Relaxed structures: Nb2O5

In Nb2O5, one Nb atom in 8 was replaced by Li, Ca or Zn. All runs used one cell of 28 atoms, in which the atoms and the lattice relaxed.

Li substituting for Nb in Nb2O5 (C2/c), 1 in 8, spin-polarized, relaxed in r2SCAN:
28
Lattice="-6.4288 2.4977 -0.0616 1.386 4.9453 -5.4222 1.4353 -4.916 -5.3845" pbc="T T T"
Nb -2.133 1.216 -9.563
O -3.91 1.957 -9.463
O -0.289 0.372 -8.837
O -2.815 -0.231 -8.263
O 0.489 2.79 -7.983
O -1.759 2.102 -7.501
Nb -2.934 -1.23 -6.755
Nb -0.036 1.192 -6.759
O -4.633 3.053 -6.83
Li -2.716 3.681 -6.583
O -1.088 -0.298 -6.094
O -0.906 4.659 -6.052
O -3.628 5.208 -5.651
O -3.614 0.316 -5.59
O -0.063 -2.66 -5.258
O 0.001 2.176 -5.267
O -2.579 -2.085 -4.795
O -2.509 2.841 -4.717
Nb -3.593 1.467 -4.18
Nb -0.794 -1.228 -4.117
Nb -0.722 3.773 -4.101
O 0.975 -0.51 -4.026
O -1.898 0.366 -3.418
O -3.971 -0.186 -2.884
O -0.777 2.755 -2.602
O -3.353 2.108 -2.075
O 0.293 0.566 -1.405
Nb -1.543 1.206 -1.385

Li substituting for Nb in Nb2O5 (C2/c), 1 in 8, spin-polarized, relaxed in PBEsol:
28
Lattice="-6.4422 2.5277 -0.0745 1.3578 4.9525 -5.4293 1.4546 -4.9046 -5.3622" pbc="T T T"
Nb -2.138 1.268 -9.51
O -3.916 1.965 -9.463
O -0.302 0.379 -8.815
O -2.807 -0.187 -8.224
O 0.42 2.815 -8.012
O -1.707 2.167 -7.574
Nb -0.017 1.189 -6.796
O -4.679 3.223 -6.837
Nb -2.943 -1.195 -6.721
Li -2.745 3.706 -6.632
O -1.086 -0.307 -6.079
O -0.93 4.675 -6.026
O -3.622 0.319 -5.587
O -3.66 5.183 -5.599
O -0.056 -2.637 -5.27
O -0.077 2.217 -5.287
O -2.566 -2.076 -4.82
O -2.521 2.842 -4.704
Nb -0.803 -1.181 -4.15
Nb -3.616 1.464 -4.163
Nb -0.753 3.764 -4.112
O 0.977 -0.513 -4.014
O -1.889 0.38 -3.433
O -3.984 -0.022 -2.788
O -0.798 2.747 -2.601
O -3.34 2.126 -2.092
O 0.287 0.55 -1.415
Nb -1.546 1.194 -1.401

Li substituting for Nb in Nb2O5 (C2/c), 1 in 8, spin-polarized, relaxed in r2SCAN+D3(BJ)-ATM:
28
Lattice="-6.4159 2.492 -0.0406 1.3989 4.9292 -5.3991 1.452 -4.8989 -5.3596" pbc="T T T"
Nb -2.097 1.211 -9.517
O -3.865 1.974 -9.397
O -0.261 0.382 -8.79
O -2.788 -0.237 -8.232
O 0.524 2.788 -7.92
O -1.73 2.094 -7.448
O -4.595 3.029 -6.769
Nb -2.911 -1.225 -6.718
Nb -0.007 1.188 -6.712
Li -2.684 3.669 -6.547
O -1.066 -0.299 -6.062
O -0.894 4.636 -6.021
O -3.593 0.321 -5.57
O -3.618 5.195 -5.635
O -0.039 -2.658 -5.207
O 0.022 2.164 -5.212
O -2.555 -2.074 -4.762
O -2.488 2.844 -4.687
Nb -3.574 1.472 -4.159
Nb -0.777 -1.22 -4.08
Nb -0.7 3.768 -4.07
O 0.988 -0.491 -4.011
O -1.888 0.368 -3.397
O -3.965 -0.192 -2.873
O -0.764 2.759 -2.565
O -3.34 2.096 -2.058
O 0.292 0.548 -1.404
Nb -1.537 1.202 -1.366

Li substituting for Nb in Nb2O5 (C2/c), 1 in 8, spin-polarized, relaxed in HSE06:
28
Lattice="-6.4008 2.4896 -0.1065 1.3528 4.9565 -5.4377 1.3806 -4.9285 -5.4063" pbc="T T T"
Nb -2.183 1.207 -9.616
O -3.969 1.908 -9.544
O -0.341 0.348 -8.88
O -2.846 -0.221 -8.276
O 0.427 2.764 -8.075
O -1.823 2.106 -7.547
O -4.662 3.054 -6.906
Nb -2.971 -1.226 -6.793
Nb -0.11 1.185 -6.823
Li -2.746 3.682 -6.581
O -1.125 -0.284 -6.125
O -0.913 4.691 -6.086
O -3.611 5.217 -5.658
O -3.624 0.309 -5.59
O -0.031 2.184 -5.365
O -0.122 -2.645 -5.34
O -2.617 -2.102 -4.836
O -2.536 2.83 -4.768
Nb -0.828 -1.249 -4.157
Nb -3.59 1.461 -4.205
Nb -0.742 3.768 -4.149
O 0.941 -0.556 -4.037
O -1.936 0.339 -3.43
O -3.963 -0.218 -2.898
O -0.801 2.734 -2.688
O -3.36 2.119 -2.107
O 0.292 0.623 -1.406
Nb -1.554 1.219 -1.417

Ca substituting for Nb in Nb2O5 (C2/c), 1 in 8, spin-polarized, relaxed in r2SCAN:
28
Lattice="-6.4832 2.4879 0.2126 1.6315 4.9237 -5.2705 1.6228 -5.0523 -5.3908" pbc="T T T"
Nb -1.806 1.068 -9.224
O -3.566 1.873 -8.928
O 0.013 0.176 -8.586
O -2.554 -0.423 -8.057
O 0.959 2.452 -7.629
O -1.36 1.947 -7.239
Ca -2.694 3.77 -6.713
Nb -2.644 -1.489 -6.579
Nb 0.277 1 -6.358
O -0.916 -0.464 -5.855
O -4.527 2.607 -5.869
O -0.68 4.653 -5.819
O -3.391 0.278 -5.512
O -3.556 5.363 -5.398
O 0.151 -2.783 -5.115
O 0.174 2.098 -4.957
O -2.383 -2.256 -4.614
O -2.304 2.874 -4.527
Nb -3.665 1.664 -4.245
Nb -0.53 3.792 -3.889
Nb -0.728 -1.321 -3.839
O 0.992 -0.574 -3.767
O -3.803 -0.175 -3.454
O -1.69 0.212 -3.204
O -0.665 2.745 -2.409
O -3.28 2.097 -1.994
Nb -1.429 1.262 -1.226
O -6.083 3.073 -1.063

Ca substituting for Nb in Nb2O5 (C2/c), 1 in 8, spin-polarized, relaxed in PBEsol:
28
Lattice="-6.4764 2.4995 0.0091 1.4601 4.9533 -5.4769 1.4907 -4.9669 -5.4819" pbc="T T T"
Nb -2.041 1.232 -9.632
O -3.827 1.927 -9.449
O -0.243 0.266 -9.008
O -2.719 -0.268 -8.343
O 0.567 2.69 -8.077
O -1.594 1.983 -7.683
Nb -2.834 -1.249 -6.815
O 1.615 0.303 -6.793
Nb 0.041 1.145 -6.771
Ca -2.827 3.626 -6.765
O -1.083 -0.345 -6.082
O -0.817 4.701 -6.058
O -3.529 0.389 -5.711
O -3.683 5.36 -5.683
O -0.015 -2.668 -5.33
O 0.007 2.219 -5.283
O -2.533 -2.108 -4.846
O -2.482 2.828 -4.64
Nb -3.604 1.396 -4.189
Nb -0.79 -1.238 -4.147
Nb -0.646 3.753 -4.096
O 0.995 -0.599 -4.007
O -1.799 0.363 -3.421
O -3.842 -0.202 -3.13
O -0.749 2.717 -2.597
O -3.296 2.171 -2.039
O 0.35 0.651 -1.362
Nb -1.502 1.257 -1.349

Ca substituting for Nb in Nb2O5 (C2/c), 1 in 8, spin-polarized, relaxed in r2SCAN+D3(BJ)-ATM:
28
Lattice="-6.4733 2.4819 0.2236 1.6388 4.9129 -5.2549 1.6344 -5.0297 -5.3628" pbc="T T T"
Nb -1.778 1.076 -9.179
O -3.533 1.893 -8.868
O 0.032 0.191 -8.539
O -2.536 -0.419 -8.025
O 0.975 2.466 -7.587
O -1.337 1.956 -7.2
Ca -2.687 3.758 -6.691
Nb -2.634 -1.479 -6.546
Nb 0.293 1.003 -6.328
O -0.903 -0.458 -5.828
O -4.509 2.598 -5.843
O -0.673 4.638 -5.794
O -3.373 0.28 -5.491
O -3.542 5.355 -5.385
O 0.169 -2.766 -5.07
O 0.195 2.097 -4.92
O -2.363 -2.242 -4.589
O -2.285 2.872 -4.504
Nb -3.641 1.659 -4.215
Nb -0.513 3.783 -3.867
Nb -0.711 -1.303 -3.815
O 1.008 -0.553 -3.748
O -3.803 -0.182 -3.44
O -1.693 0.23 -3.198
O -0.656 2.745 -2.383
O -3.267 2.086 -1.983
O 0.391 0.57 -1.27
Nb -1.43 1.258 -1.213

Zn substituting for Nb in Nb2O5 (C2/c), 1 in 8, spin-polarized, relaxed in r2SCAN:
28
Lattice="-6.4152 2.4596 -0.0842 1.3997 4.9618 -5.4114 1.3862 -4.9098 -5.3677" pbc="T T T"
Nb -2.126 1.24 -9.543
O -3.924 1.953 -9.495
O -0.346 0.356 -8.83
O -2.86 -0.193 -8.234
O 0.509 2.762 -7.979
O -1.847 2.112 -7.484
O 1.71 0.493 -6.752
Nb 0.046 1.119 -6.794
Nb -2.909 -1.194 -6.728
Zn -2.853 3.664 -6.621
O -1.105 -0.337 -6.068
O -0.94 4.67 -6.087
O -3.569 5.27 -5.696
O -3.634 0.325 -5.537
O -0.055 2.212 -5.295
O -0.063 -2.679 -5.228
O -2.603 -2.087 -4.754
O -2.583 2.873 -4.728
Nb -0.797 -1.252 -4.105
Nb -3.615 1.47 -4.117
Nb -0.65 3.718 -4.148
O 0.95 -0.484 -3.971
O -1.894 0.363 -3.395
O -3.964 -0.294 -2.968
O -0.79 2.702 -2.645
O -3.337 2.129 -2.065
O 0.331 0.59 -1.354
Nb -1.476 1.199 -1.384

Zn substituting for Nb in Nb2O5 (C2/c), 1 in 8, spin-polarized, relaxed in PBEsol:
28
Lattice="-6.4068 2.4514 -0.0966 1.3849 4.9398 -5.3777 1.37 -4.9031 -5.3484" pbc="T T T"
Nb -2.152 1.25 -9.468
O -3.949 1.928 -9.472
O -0.365 0.339 -8.785
O -2.863 -0.179 -8.185
O 0.432 2.741 -7.95
O -1.821 2.101 -7.473
Nb 0.021 1.105 -6.78
Nb -2.941 -1.218 -6.69
O 1.708 0.515 -6.737
Zn -2.829 3.661 -6.625
O -1.111 -0.346 -6.034
O -0.954 4.646 -6.043
O -3.546 5.21 -5.622
O -3.635 0.308 -5.538
O -0.065 2.203 -5.282
O -0.083 -2.664 -5.221
O -2.605 -2.084 -4.766
O -2.58 2.825 -4.711
Nb -0.823 -1.203 -4.108
Nb -3.615 1.4 -4.071
Nb -0.678 3.704 -4.144
O 0.943 -0.516 -3.927
O -1.901 0.344 -3.384
O -4.045 -0.299 -2.968
O -0.789 2.679 -2.639
O -3.306 2.139 -2.05
O 0.323 0.579 -1.358
Nb -1.49 1.21 -1.387

Zn substituting for Nb in Nb2O5 (C2/c), 1 in 8, spin-polarized, relaxed in r2SCAN+D3(BJ)-ATM:
28
Lattice="-6.4003 2.451 -0.0637 1.4135 4.9449 -5.3878 1.399 -4.8947 -5.3459" pbc="T T T"
Nb -2.095 1.234 -9.496
O -3.884 1.966 -9.435
O -0.318 0.359 -8.782
O -2.836 -0.2 -8.205
O 0.541 2.757 -7.918
O -1.815 2.101 -7.437
Nb -2.887 -1.195 -6.694
O 1.735 0.474 -6.714
Nb 0.073 1.109 -6.75
Zn -2.819 3.659 -6.591
O -0.927 4.645 -6.055
O -1.084 -0.342 -6.037
O -3.552 5.261 -5.678
O -3.615 0.326 -5.518
O -0.042 -2.68 -5.179
O -0.03 2.196 -5.245
O -2.581 -2.077 -4.723
O -2.557 2.869 -4.696
Nb -0.784 -1.243 -4.07
Nb -3.597 1.47 -4.095
Nb -0.632 3.707 -4.116
O 0.96 -0.468 -3.956
O -1.885 0.362 -3.375
O -3.959 -0.306 -2.968
O -0.776 2.7 -2.607
O -3.321 2.115 -2.045
O 0.331 0.571 -1.351
Nb -1.471 1.195 -1.364

Zn substituting for Nb in Nb2O5 (C2/c), 1 in 8, spin-polarized, relaxed in HSE06:
28
Lattice="-6.4016 2.4675 -0.1222 1.3664 4.9809 -5.4474 1.3538 -4.9204 -5.3956" pbc="T T T"
Nb -2.158 1.238 -9.62
O -3.963 1.908 -9.58
O -0.391 0.35 -8.896
O -2.874 -0.178 -8.265
O 0.454 2.757 -8.093
O -1.893 2.139 -7.569
Nb -0.016 1.132 -6.862
Nb -2.923 -1.181 -6.785
O 1.631 0.516 -6.806
Zn -2.922 3.638 -6.643
O -1.141 -0.321 -6.11
O -0.928 4.724 -6.123
O -3.577 5.278 -5.719
O -3.637 0.335 -5.554
O -0.111 2.243 -5.397
O -0.096 -2.658 -5.311
O -2.632 -2.1 -4.802
O -2.608 2.877 -4.765
Nb -0.818 -1.287 -4.166
Nb -3.634 1.481 -4.166
Nb -0.674 3.721 -4.194
O 0.918 -0.514 -4
O -1.918 0.359 -3.417
O -3.916 -0.231 -2.943
O -0.806 2.696 -2.726
O -3.351 2.147 -2.101
O 0.327 0.649 -1.36
Nb -1.482 1.207 -1.418
